Relaxed structures: In5Ga3P8

One point defect at a time was put into In5Ga3P8: In vacancy (site 3 of 5); O interstitial. The perfect cell has 32 atoms. Its lattice was held, and the atoms relaxed.

In5Ga3P8 (Cm), relaxed in r2SCAN:
{"group": "Cm", "cell": {"a": 13.412, "b": 4.048, "c": 14.116, "beta": 99.82}, "sites": [["Ga", "2a", 0.2424, 0, 0.8646], ["Ga", "2a", 0.254, 0.5, 0.636], ["Ga", "2a", 0.497, 0, 0.7503], ["In", "2a", 0.002, 0.5, 0.2503], ["In", "2a", 0.0071, 0, 0.5121], ["In", "2a", 0.2479, 0.5, 0.1171], ["In", "2a", 0.2544, 0, 0.3834], ["In", "2a", 0.4931, 0.5, 0.9882], ["P", "2a", 0.1804, 0.5, 0.7797], ["P", "2a", 0.1856, 0, 0.0148], ["P", "2a", 0.1927, 0.5, 0.2816], ["P", "2a", 0.2002, 0, 0.5493], ["P", "2a", 0.4232, 0, 0.8911], ["P", "2a", 0.4354, 0.5, 0.6681], ["P", "2a", 0.4388, 0.5, 0.1513], ["P", "2a", 0.4456, 0, 0.4123]]}

In5Ga3P8 (Cm), relaxed in PBEsol:
{"group": "Cm", "cell": {"a": 13.362, "b": 4.033, "c": 14.051, "beta": 99.83}, "sites": [["Ga", "2a", 0.2425, 0, 0.8645], ["Ga", "2a", 0.254, 0.5, 0.6359], ["Ga", "2a", 0.4972, 0, 0.7501], ["In", "2a", 0.002, 0.5, 0.2503], ["In", "2a", 0.0071, 0, 0.512], ["In", "2a", 0.2478, 0.5, 0.1172], ["In", "2a", 0.2543, 0, 0.3834], ["In", "2a", 0.4931, 0.5, 0.9882], ["P", "2a", 0.1805, 0.5, 0.7797], ["P", "2a", 0.1855, 0, 0.015], ["P", "2a", 0.1926, 0.5, 0.2817], ["P", "2a", 0.2, 0, 0.5491], ["P", "2a", 0.4233, 0, 0.8912], ["P", "2a", 0.4354, 0.5, 0.668], ["P", "2a", 0.4387, 0.5, 0.1514], ["P", "2a", 0.4454, 0, 0.4122]]}

A neutral In vacancy (site 3 of 5) in In5Ga3P8 (Cm), 32-atom cell, relaxed in r2SCAN:
31
Lattice="-6.7058 2.024 -0.0074 0 8.0961 0 2.4233 4.048 -13.906" pbc="T T T"
P -1.82 6.082 -13.688
P -1.821 10.126 -13.648
In -1.243 8.084 -12.183
In -1.128 12.172 -12.24
P 1.338 4.263 -11.653
P 1.255 7.892 -11.617
In 1.814 10.126 -10.494
P -2.674 8.068 -10.02
P -2.393 12.139 -10.002
In -1.737 6.118 -8.664
In -1.861 10.055 -8.635
P 0.834 6.093 -8.44
P 0.658 10.102 -8.203
In -5.448 6.141 -6.912
In -5.447 10.048 -6.87
P -2.923 6.071 -6.325
P -2.946 10.116 -6.283
Ga -2.416 4.056 -5.097
Ga -2.424 8.084 -5.083
P -0.05 4.063 -4.655
P -0.062 8.083 -4.629
Ga 0.582 2.031 -3.495
Ga 0.568 6.067 -3.455
P -3.738 4.053 -3.072
P -3.745 8.091 -3.055
Ga -3.106 2.03 -1.871
Ga -3.127 6.067 -1.85
P -0.739 2.035 -1.507
P -0.761 6.065 -1.464
In -0.084 8.109 -0.069
In -0.108 4.039 -0.027

A neutral In vacancy (site 3 of 5) in In5Ga3P8 (Cm), 32-atom cell, relaxed in PBEsol:
31
Lattice="-6.6812 2.0163 -0.0072 0 8.0653 0.0001 2.4147 4.0325 -13.8418" pbc="T T T"
In 2.317 8.048 -13.822
P -1.804 6.064 -13.609
P -1.793 10.082 -13.553
In -1.094 12.134 -12.167
In -1.223 8.045 -12.084
P 1.368 4.337 -11.531
P 1.272 7.787 -11.495
In 1.788 10.093 -10.48
P -2.782 8.02 -10.008
P -2.397 12.092 -9.962
In -1.73 6.115 -8.643
In -1.877 9.985 -8.619
P 0.851 6.076 -8.511
P 0.637 10.058 -8.188
In -5.442 6.137 -6.918
In -5.439 9.987 -6.865
P -2.922 6.052 -6.32
P -2.947 10.072 -6.268
Ga -2.41 4.043 -5.089
Ga -2.419 8.05 -5.066
P -0.046 4.055 -4.651
P -0.06 8.048 -4.617
Ga 0.588 2.027 -3.489
Ga 0.57 6.044 -3.427
P -3.716 4.04 -3.059
P -3.723 8.058 -3.032
Ga -3.084 2.025 -1.858
Ga -3.105 6.042 -1.827
P -0.721 2.032 -1.489
P -0.745 6.04 -1.42
In -0.083 8.088 -0.031

A neutral O interstitial in In5Ga3P8 (Cm), 32-atom cell, relaxed in r2SCAN:
33
Lattice="-6.7058 2.024 -0.0074 0 8.0961 0 2.4233 4.048 -13.906" pbc="T T T"
P -1.823 10.136 -13.709
P -1.814 6.027 -13.638
In -1.236 8.122 -12.33
In -1.242 12.11 -12.207
P 1.216 8.11 -11.778
P 1.236 4.031 -11.74
In 1.8 6.091 -10.399
In -4.86 12.132 -10.374
P -2.42 8.323 -10.108
P -2.384 12.216 -9.929
In -1.849 6.316 -8.767
In -1.782 10.204 -8.499
P 0.593 6.132 -8.178
P 0.71 10.12 -8.105
In 1.138 4.12 -6.77
In -5.432 10.104 -6.732
P -3.037 6.322 -6.525
O -2.505 4.85 -6.234
P -2.934 9.924 -6.221
Ga -2.39 7.993 -5.013
Ga -2.316 3.638 -4.857
P 0.011 3.904 -4.497
P -0.04 7.988 -4.549
Ga -6.075 3.912 -3.393
Ga -6.111 7.997 -3.407
P -3.708 3.947 -2.968
P -3.721 8.024 -3.024
Ga -3.09 6.024 -1.854
Ga -3.092 1.925 -1.797
P -0.746 6.02 -1.458
P -0.732 1.949 -1.447
In -0.056 3.995 -0.118
In -0.047 8.033 -0.089

A neutral O interstitial in In5Ga3P8 (Cm), 32-atom cell, relaxed in PBEsol:
33
Lattice="-6.6812 2.0163 -0.0072 0 8.0653 0.0001 2.4147 4.0325 -13.8418" pbc="T T T"
P -1.807 6.004 -13.57
P -1.818 10.104 -13.643
In -1.232 8.095 -12.277
In -1.238 12.065 -12.143
P 1.232 4.016 -11.683
P 1.209 8.081 -11.72
In 1.791 6.067 -10.348
In -4.839 12.086 -10.324
P -2.415 8.315 -10.068
P -2.373 4.112 -9.878
In -1.846 6.312 -8.739
In -1.772 10.175 -8.451
P 0.584 6.114 -8.141
P 0.71 10.083 -8.065
In 1.129 4.111 -6.739
In -5.409 10.066 -6.701
P -3.028 6.287 -6.506
O -2.508 4.797 -6.243
P -2.925 9.868 -6.194
Ga -2.373 7.944 -4.986
Ga -2.311 3.613 -4.832
P 0.01 3.89 -4.476
P -0.034 7.955 -4.526
Ga -6.049 3.896 -3.376
Ga -6.082 7.964 -3.39
P -3.704 7.993 -3.009
P -3.695 3.934 -2.947
Ga -3.079 1.916 -1.787
Ga -3.076 6.002 -1.844
P -0.729 1.945 -1.437
P -0.74 5.999 -1.448
In -0.056 3.982 -0.113
In -0.045 8.004 -0.086
